Relaxed structures: LiCl

In LiCl, a fraction x of the Cl atoms was replaced by Br. Every composition used one cell of 8 atoms with 4 of these sites, and the atoms and the lattice relaxed.

LiCl (Fm-3m), relaxed in PBE (GPAW):
{"group": "Fm-3m", "cell": {"a": 5.142}, "sites": [["Cl", "4b", 0, 0, 0.5], ["Li", "4a", 0, 0, 0]]}

Li4BrCl3 (Pm-3m), relaxed in PBE (GPAW):
{"group": "Pm-3m", "cell": {"a": 5.245}, "sites": [["Br", "1b", 0.5, 0.5, 0.5], ["Cl", "3d", 0, 0, 0.5], ["Li", "1a", 0, 0, 0], ["Li", "3c", 0, 0.5, 0.5]]}

Li4BrCl3 (Pm-3m), relaxed in r2SCAN (GPAW):
{"group": "Pm-3m", "cell": {"a": 5.221}, "sites": [["Br", "1b", 0.5, 0.5, 0.5], ["Cl", "3d", 0, 0, 0.5], ["Li", "1a", 0, 0, 0], ["Li", "3c", 0, 0.5, 0.5]]}

Li2BrCl (P4/mmm), relaxed in PBE (GPAW):
{"group": "P4/mmm", "cell": {"a": 3.781, "c": 5.327}, "sites": [["Br", "1b", 0, 0, 0.5], ["Cl", "1c", 0.5, 0.5, 0], ["Li", "1a", 0, 0, 0], ["Li", "1d", 0.5, 0.5, 0.5]]}

Li2BrCl (P4/mmm), relaxed in LDA (VASP):
{"group": "P4/mmm", "cell": {"a": 3.653, "c": 5.153}, "sites": [["Br", "1b", 0, 0, 0.5], ["Cl", "1c", 0.5, 0.5, 0], ["Li", "1a", 0, 0, 0], ["Li", "1d", 0.5, 0.5, 0.5]]}

Li4Br3Cl (Pm-3m), relaxed in LDA (VASP):
{"group": "Pm-3m", "cell": {"a": 5.244}, "sites": [["Br", "3c", 0, 0.5, 0.5], ["Cl", "1a", 0, 0, 0], ["Li", "1b", 0.5, 0.5, 0.5], ["Li", "3d", 0, 0, 0.5]]}

LiBr (Fm-3m), relaxed in PBE (GPAW):
{"group": "Fm-3m", "cell": {"a": 5.513}, "sites": [["Br", "4b", 0, 0, 0.5], ["Li", "4a", 0, 0, 0]]}

LiBr (Fm-3m), relaxed in LDA (VASP):
{"group": "Fm-3m", "cell": {"a": 5.321}, "sites": [["Br", "4b", 0, 0, 0.5], ["Li", "4a", 0, 0, 0]]}
